Tetragonal Ru2Fe2Al3C2 from first principles

The starting structure is that of Ru4Al3B2 (P4/mmm), with the Ru on one of its sites replaced by Fe, and B replaced by C.

Method
VASP relaxed the atoms and the lattice in PBE, with PBE PAW potentials (C, Al, Fe_pv, Ru_pv), a 520 eV cutoff, Gaussian smearing of 0.1 eV and 3×3×10 k-points along the computed cell's own vectors. The spins are collinear and spin–orbit coupling is left out, so no moment has an orbital part. An atom's moment is the part within a sphere round it, so the atoms' moments needn't add up to the cell's. In a test, such moments on V to Ni lay typically 0.2 to 0.4 μB from measured ordered moments. In a test, a search of spin orders like the one below ended with antiparallel spins for three in four known antiferromagnets, and with parallel ones for seven in eight ferromagnets.

Computing times, on virtual CPUs of a shared server
Method | k-points | Work | Runs | Total CPU time
PBE (VASP) | 3×3×10 | 1 cell of 18 atoms, relaxed | 5 | 70 min
A total includes any relaxation, mostly from another method's geometry, and further runs for band edges, spin states, other properties or references, whose cells and meshes can differ.

The PBE formation energy is against the pure elements, each relaxed by the same method, and has no fitted corrections. In a test on known compounds, such values lay typically 0.05 eV per atom from measured enthalpies, and over 0.18 in one case of ten. It doesn't show whether the crystal is stable against other compounds.

Structure
The crystal is tetragonal, P4/mmm (No. 123), with a = 8.386 Å, c = 2.817 Å. These and the sites are of the conventional cell, and the computed one has 18 atoms.

Element | Site | Position | Spin moment in PBE (μB)
C | 4k | 0.3218, 0.3218, 1/2 | −0.01
Al | 1b | 0, 0, 1/2 | 0.00
Al | 1d | 1/2, 1/2, 1/2 | 0.00
Al | 4m | 0, 0.3520, 1/2 | −0.01
Fe | 4n | 0.2515, 1/2, 0 | 0.69
Ru | 4j | 0.1894, 0.1894, 0 | −0.04

Results
Property | Method and value
Net spin moment of the 18-atom cell | PBE gives 2.34 μB
Formation energy | PBE gives −0.056 eV/atom
Volume | PBE gives 11.01 Å³ per atom

In PBE the state given has parallel spins, and no gap or one of under 0.1 eV. Its spins started with sizes of 3 μB on Fe. The crystal was first relaxed from a start with parallel spins, and two other patterns of signs were then tried at that geometry. The first state is the one given. The nearest other had antiparallel spins that don't cancel, with a net moment of 1.20 μB for this cell, and lay 2 meV per atom of Fe above it. So small a difference leaves the true order open. The relaxation kept the symmetry of the atoms and their starting spins. Any distortions of under 0.02 Å were then averaged out.